Zn4S3Te (Cm)

The starting structure is that of ZnS (P6_3mc), with 1/4 of the S replaced by Te in one ordered arrangement.

The geometry is from PBE (VASP, 450 eV cutoff) under symmetry constraints. Single-point runs followed with the hybrid HSE06@PBE (GPAW) and GLLB-SC (GPAW). Values from the machine-learned potential MACE-MPA-0 follow a separate relaxation.

Computing times, on virtual CPUs of a shared server
Method | k-points | One run
PBE (VASP) | 6×4×6 | not given
GLLB-SC (GPAW) | 6×4×6 | 3.8 min on 2 CPUs
HSE06@PBE (GPAW) | 3×2×3 | 2.7 min on 2 CPUs
MACE-MPA-0 | n/a | under 1 s on 1 CPU
One run is the wall time to compute the 8-atom cell from scratch, at fixed geometry with those k-points, plus any analysis of its bands, orbitals and charges, which differs between methods.

Spin-orbit coupling is left out of the properties listed below, though the crystal holds Te. The formation energy's elemental references include the S8 molecule.

Property | Method and value
Band gap (eV) | PBE gives 0.81, HSE06@PBE gives 1.69, GLLB-SC gives 1.59
Formation energy (eV/atom) | PBE gives −0.660, MACE-MPA-0 gives −0.676
Volume per atom (Å³) | PBE gives 22.38, MACE-MPA-0 gives 22.44
Bulk modulus (GPa) | PBE gives 59, MACE-MPA-0 gives 59
Harmonic-mean electron mass (m_e) | PBE gives 0.148, GLLB-SC gives 0.178
Shear modulus (GPa) | PBE gives 28, MACE-MPA-0 gives 26

In PBE the gap is direct; the valence edge is mainly Te p; the conduction edge is mainly Zn s and S s. The force field Stillinger-Weber disagrees on the bulk modulus, giving 86 GPa.

At 0 K, PBE finds no imaginary vibration at the zone centre.

The crystal is monoclinic (Cm). Its primitive cell in fractional coordinates:
a, b, c = 3.985, 6.88, 7.648 Å; α, β, γ = 63.23°, 105.1°, 90°
S 0.187 0.4778 0.374
S 0.9318 0.4009 0.8637
S 0.4439 0.8873 0.8879
Zn 0.0007 0.6617 0.0014
Zn 0.7502 0.5633 0.5005
Zn 0.4865 0.1838 0.973
Zn 0.2638 0.0912 0.5276
Te 0.686 0.9841 0.372